Relaxed structures: HfZrTaS6

Sheets with different numbers of (0001) layers were taken from layered HfZrTaS6, stacked as in the bulk. Each sheet stands free in vacuum, and its atoms and in-plane lattice relaxed.

HfZrTaS6 (P312), relaxed in rVV10:
{"group": "P312", "cell": {"a": 6.203, "c": 5.87}, "sites": [["Hf", "1c", "1/3", "2/3", 0], ["S", "6l", 0.3446, 0.0081, 0.2547], ["Ta", "1e", "2/3", "1/3", 0], ["Zr", "1a", 0, 0, 0]]}

A sheet of HfZrTaS6 (P312), 1 layer, relaxed in r2SCAN+D3(BJ):
9
Lattice="6.1482 0 0 -3.0741 5.3245 0 0 0 15.99" pbc="T T F"
S -1.011 1.838 6.52
S 1.988 3.53 6.52
S -0.976 5.281 6.52
Zr 0 0 7.995
Hf 3.074 1.775 7.995
Ta 0 3.55 7.995
S 1.011 1.838 9.47
S -1.988 3.53 9.47
S 0.976 5.281 9.47

A sheet of HfZrTaS6 (P312), 1 layer, relaxed in rVV10:
9
Lattice="6.2083 0 0 -3.1041 5.3765 0 0 0 15.99" pbc="T T F"
S -1.021 1.853 6.502
S 2.01 3.566 6.502
S -0.989 5.334 6.502
Zr 0 0 7.995
Hf 3.104 1.792 7.995
Ta 0 3.584 7.995
S 1.021 1.853 9.489
S -2.01 3.566 9.489
S 0.989 5.334 9.489

A sheet of HfZrTaS6 (P312), 2 layers, relaxed in r2SCAN+D3(BJ):
18
Lattice="6.1415 0 0 -3.0708 5.3187 0 0 0 21.8626" pbc="T T F"
S -1.008 1.838 6.509
S 1.983 3.526 6.509
S -0.975 5.273 6.509
Zr 0 0 7.981
Hf 3.071 1.773 7.979
Ta 0 3.546 7.998
S 1.01 1.835 9.461
S -1.986 3.526 9.461
S 0.976 5.276 9.461
S -1.01 1.835 12.402
S 1.986 3.526 12.402
S -0.976 5.276 12.402
Zr 0 0 13.882
Hf 3.071 1.773 13.883
Ta 0 3.546 13.864
S 1.008 1.838 15.353
S -1.983 3.526 15.353
S 0.975 5.273 15.353

A sheet of HfZrTaS6 (P312), 2 layers, relaxed in rVV10:
18
Lattice="6.205 0 0 -3.1025 5.3737 0 0 0 21.8626" pbc="T T F"
S -1.018 1.854 6.494
S 2.006 3.565 6.494
S -0.988 5.328 6.494
Zr 0 0 7.979
Hf 3.103 1.791 7.979
Ta 0 3.582 8.006
S 1.02 1.85 9.483
S -2.011 3.565 9.483
S 0.991 5.333 9.483
S -1.02 1.85 12.38
S 2.011 3.565 12.38
S -0.991 5.333 12.38
Zr 0 0 13.883
Hf 3.103 1.791 13.884
Ta 0 3.582 13.857
S 1.018 1.854 15.369
S -2.006 3.565 15.369
S 0.988 5.328 15.369
